Relaxed structures: Ti3GaC

In Ti3GaC, one Ti atom in 18 (next to 1 C) was replaced by Mg or Ta. All runs used one cell of 30 atoms, in which the atoms and the lattice relaxed.

Ti3GaC (C2/m), relaxed in PBEsol:
{"group": "C2/m", "cell": {"a": 10.543, "b": 3.09, "c": 8.802, "beta": 104.31}, "sites": [["C", "4i", 0.2315, 0.5, 0.146], ["Ga", "4i", 0.0369, 0.5, 0.3779], ["Ti", "4i", 0.1044, 0, 0.1676], ["Ti", "4i", 0.1481, 0.5, 0.903], ["Ti", "4i", 0.1864, 0, 0.6127]]}

Ti3GaC (C2/m), relaxed in r2SCAN+rVV10:
{"group": "C2/m", "cell": {"a": 10.619, "b": 3.106, "c": 8.826, "beta": 104.41}, "sites": [["C", "4i", 0.2311, 0.5, 0.1466], ["Ga", "4i", 0.0359, 0.5, 0.3777], ["Ti", "4i", 0.1038, 0, 0.1672], ["Ti", "4i", 0.1483, 0.5, 0.9026], ["Ti", "4i", 0.1864, 0, 0.6115]]}

Ti3GaC (C2/m), relaxed in HSE06:
{"group": "C2/m", "cell": {"a": 10.669, "b": 3.088, "c": 8.823, "beta": 104.57}, "sites": [["C", "4i", 0.2306, 0.5, 0.1465], ["Ga", "4i", 0.0357, 0.5, 0.377], ["Ti", "4i", 0.1039, 0, 0.1645], ["Ti", "4i", 0.1497, 0.5, 0.9028], ["Ti", "4i", 0.1881, 0, 0.6123]]}

Mg substituting for Ti (next to 1 C) in Ti3GaC (C2/m), 1 in 18, relaxed in r2SCAN:
30
Lattice="5.3491 -4.6642 -0.0032 5.3491 4.6642 -0.0032 -2.2332 0 8.6174" pbc="T T T"
Ti 3.533 -3.123 0.836
Ti 3.533 3.123 0.836
Ti 3.535 0 0.89
C 2.145 -1.559 1.242
C 7.487 0 1.248
C 2.145 1.559 1.242
Ti 6.089 -1.559 1.428
Ti 0.74 0 1.427
Ti 6.089 1.559 1.428
Ga 4.872 -3.076 3.247
Ga 4.889 0 3.239
Ga 4.872 3.076 3.247
Ti 2.523 -1.57 3.292
Ti 7.799 0 3.332
Ti 2.523 1.57 3.292
Mg 0.671 0 5.244
Ti 5.976 -1.473 5.272
Ti 5.976 1.473 5.272
Ga 3.526 -3.049 5.359
Ga 3.608 0 5.374
Ga 3.526 3.049 5.359
Ti 2.376 -1.533 7.21
Ti 7.73 0 7.188
Ti 2.376 1.533 7.21
C 6.324 -1.574 7.346
C 6.324 1.574 7.346
C 0.996 0 7.431
Ti 4.93 -3.115 7.782
Ti 4.933 0 7.764
Ti 4.93 3.115 7.782

Mg substituting for Ti (next to 1 C) in Ti3GaC (C2/m), 1 in 18, relaxed in PBEsol:
30
Lattice="5.2983 -4.629 -0.0019 5.2983 4.629 -0.0019 -2.2099 0 8.5812" pbc="T T T"
Ti 3.507 -3.097 0.83
Ti 3.507 3.097 0.83
Ti 3.508 0 0.884
C 2.13 -1.548 1.234
C 7.423 0 1.24
C 2.13 1.548 1.234
Ti 6.034 -1.547 1.426
Ti 0.74 0 1.429
Ti 6.034 1.547 1.426
Ga 4.829 -3.049 3.23
Ga 4.853 0 3.23
Ga 4.829 3.049 3.23
Ti 2.503 -1.557 3.272
Ti 7.726 0 3.313
Ti 2.503 1.557 3.272
Mg 0.662 0 5.226
Ga 3.483 -3.025 5.337
Ti 5.919 -1.47 5.259
Ti 5.919 1.47 5.259
Ga 3.483 3.025 5.337
Ga 3.57 0 5.354
Ti 2.355 -1.523 7.18
Ti 7.656 0 7.156
Ti 2.355 1.523 7.18
C 6.261 -1.56 7.322
C 6.261 1.56 7.322
C 0.983 0 7.404
Ti 4.882 0 7.737
Ti 4.878 -3.09 7.753
Ti 4.878 3.09 7.753

Mg substituting for Ti (next to 1 C) in Ti3GaC (C2/m), 1 in 18, relaxed in r2SCAN+rVV10:
30
Lattice="5.3317 -4.6538 -0.0025 5.3317 4.6538 -0.0025 -2.2248 0 8.5989" pbc="T T T"
Ti 3.526 -3.116 0.836
Ti 3.526 3.116 0.836
Ti 3.528 0 0.889
C 2.139 -1.555 1.24
C 7.463 0 1.247
C 2.139 1.555 1.24
Ti 6.065 -1.556 1.426
Ti 0.734 0 1.423
Ti 6.065 1.556 1.426
Ga 4.858 -3.072 3.243
Ga 4.873 0 3.234
Ga 4.858 3.072 3.243
Ti 2.515 -1.567 3.289
Ti 7.775 0 3.328
Ti 2.515 1.567 3.289
Mg 0.669 0 5.232
Ga 3.516 -3.044 5.348
Ti 5.957 -1.472 5.259
Ti 5.957 1.472 5.259
Ga 3.516 3.044 5.348
Ga 3.596 0 5.361
Ti 2.373 -1.53 7.194
Ti 7.71 0 7.174
Ti 2.373 1.53 7.194
C 6.304 -1.57 7.331
C 6.304 1.57 7.331
C 0.993 0 7.414
Ti 4.913 0 7.748
Ti 4.911 -3.108 7.765
Ti 4.911 3.108 7.765

Mg substituting for Ti (next to 1 C) in Ti3GaC (C2/m), 1 in 18, relaxed in HSE06:
30
Lattice="5.354 -4.6283 -0.0059 5.354 4.6283 -0.0059 -2.2395 0 8.6057" pbc="T T T"
Ti 3.525 -3.102 0.834
Ti 3.525 3.102 0.834
Ti 3.533 0 0.89
C 2.144 -1.547 1.239
C 7.483 0 1.237
C 2.144 1.547 1.239
Ti 6.096 -1.546 1.397
Ti 0.744 0 1.389
Ti 6.096 1.546 1.397
Ga 4.876 -3.049 3.234
Ga 4.891 0 3.225
Ga 4.876 3.049 3.234
Ti 2.508 -1.564 3.273
Ti 7.786 0 3.313
Ti 2.508 1.564 3.273
Mg 0.69 0 5.244
Ti 5.989 -1.441 5.271
Ti 5.989 1.441 5.271
Ga 3.522 -3.018 5.352
Ga 3.608 0 5.374
Ga 3.522 3.018 5.352
Ti 2.372 -1.522 7.228
Ti 7.737 0 7.201
Ti 2.372 1.522 7.228
C 6.332 -1.562 7.331
C 6.332 1.562 7.331
C 1.002 0 7.428
Ti 4.943 0 7.746
Ti 4.941 -3.093 7.772
Ti 4.941 3.093 7.772

Ta substituting for Ti (next to 1 C) in Ti3GaC (C2/m), 1 in 18, relaxed in r2SCAN:
30
Lattice="5.3366 -4.6672 0.0069 5.3366 4.6672 0.0069 -2.2115 0 8.5531" pbc="T T T"
Ti 3.529 -3.108 0.84
Ti 3.525 0 0.834
Ti 3.529 3.108 0.84
C 2.134 -1.555 1.26
C 7.48 0 1.267
C 2.134 1.555 1.26
Ti 6.08 -1.55 1.434
Ti 0.737 0 1.44
Ti 6.08 1.55 1.434
Ga 4.86 -3.083 3.215
Ga 4.881 0 3.237
Ga 4.86 3.083 3.215
Ti 2.468 -1.545 3.346
Ti 7.83 0 3.341
Ti 2.468 1.545 3.346
Ti 5.984 -1.571 5.24
Ta 0.647 0 5.195
Ti 5.984 1.571 5.24
Ga 3.59 -3.11 5.334
Ga 3.588 0 5.34
Ga 3.59 3.11 5.334
Ti 2.391 -1.563 7.135
Ti 7.722 0 7.128
Ti 2.391 1.563 7.135
C 6.326 -1.552 7.314
C 0.993 0 7.307
C 6.326 1.552 7.314
Ti 4.932 -3.111 7.725
Ti 4.936 0 7.73
Ti 4.932 3.111 7.725

Ta substituting for Ti (next to 1 C) in Ti3GaC (C2/m), 1 in 18, relaxed in PBEsol:
30
Lattice="5.2826 -4.6349 0.0085 5.2826 4.6349 0.0085 -2.1865 0 8.5157" pbc="T T T"
Ti 3.501 -3.086 0.835
Ti 3.496 0 0.831
Ti 3.501 3.086 0.835
C 2.118 -1.545 1.251
C 7.411 0 1.258
C 2.118 1.545 1.251
Ti 6.021 -1.539 1.43
Ti 0.73 0 1.437
Ti 6.021 1.539 1.43
Ga 4.821 -3.058 3.203
Ga 4.844 0 3.226
Ga 4.821 3.058 3.203
Ti 2.445 -1.534 3.325
Ti 7.756 0 3.32
Ti 2.445 1.534 3.325
Ti 5.922 -1.56 5.227
Ta 0.64 0 5.179
Ti 5.922 1.56 5.227
Ga 3.543 -3.087 5.31
Ga 3.544 0 5.317
Ga 3.543 3.087 5.31
Ti 2.368 -1.552 7.106
Ti 7.645 0 7.097
Ti 2.368 1.552 7.106
C 6.259 -1.542 7.289
C 0.981 0 7.282
C 6.259 1.542 7.289
Ti 4.878 -3.089 7.696
Ti 4.882 0 7.7
Ti 4.878 3.089 7.696

Ta substituting for Ti (next to 1 C) in Ti3GaC (C2/m), 1 in 18, relaxed in r2SCAN+rVV10:
30
Lattice="5.3176 -4.657 0.0077 5.3176 4.657 0.0077 -2.2024 0 8.5362" pbc="T T T"
Ti 3.522 -3.101 0.839
Ti 3.517 0 0.834
Ti 3.522 3.101 0.839
C 2.128 -1.552 1.259
C 7.455 0 1.266
C 2.128 1.552 1.259
Ti 6.056 -1.547 1.432
Ti 0.73 0 1.438
Ti 6.056 1.547 1.432
Ga 4.844 -3.075 3.211
Ga 4.865 0 3.232
Ga 4.844 3.075 3.211
Ti 2.461 -1.542 3.341
Ti 7.805 0 3.337
Ti 2.461 1.542 3.341
Ti 5.962 -1.566 5.229
Ta 0.643 0 5.184
Ti 5.962 1.566 5.229
Ga 3.576 -3.102 5.323
Ga 3.574 0 5.329
Ga 3.576 3.102 5.323
Ti 2.388 -1.559 7.122
Ti 7.7 0 7.115
Ti 2.388 1.559 7.122
C 6.304 -1.549 7.3
C 0.989 0 7.293
C 6.304 1.549 7.3
Ti 4.911 -3.104 7.71
Ti 4.915 0 7.715
Ti 4.911 3.104 7.71

Ta substituting for Ti (next to 1 C) in Ti3GaC (C2/m), 1 in 18, relaxed in HSE06:
30
Lattice="5.3445 -4.6319 0.0038 5.3445 4.6319 0.0038 -2.2198 0 8.5315" pbc="T T T"
Ti 3.523 -3.085 0.835
Ti 3.519 0 0.832
Ti 3.523 3.085 0.835
C 2.13 -1.545 1.254
C 7.484 0 1.259
C 2.13 1.545 1.254
Ti 6.091 -1.54 1.408
Ti 0.741 0 1.413
Ti 6.091 1.54 1.408
Ga 4.863 -3.059 3.197
Ga 4.883 0 3.219
Ga 4.863 3.059 3.197
Ti 2.458 -1.533 3.331
Ti 7.823 0 3.322
Ti 2.458 1.533 3.331
Ti 6.006 -1.556 5.226
Ta 0.661 0 5.179
Ti 6.006 1.556 5.226
Ga 3.594 -3.085 5.323
Ga 3.593 0 5.331
Ga 3.594 3.085 5.323
Ti 2.386 -1.549 7.136
Ti 7.726 0 7.123
Ti 2.386 1.549 7.136
C 6.336 -1.541 7.291
C 0.997 0 7.296
C 6.336 1.541 7.291
Ti 4.945 -3.089 7.702
Ti 4.949 0 7.708
Ti 4.945 3.089 7.702
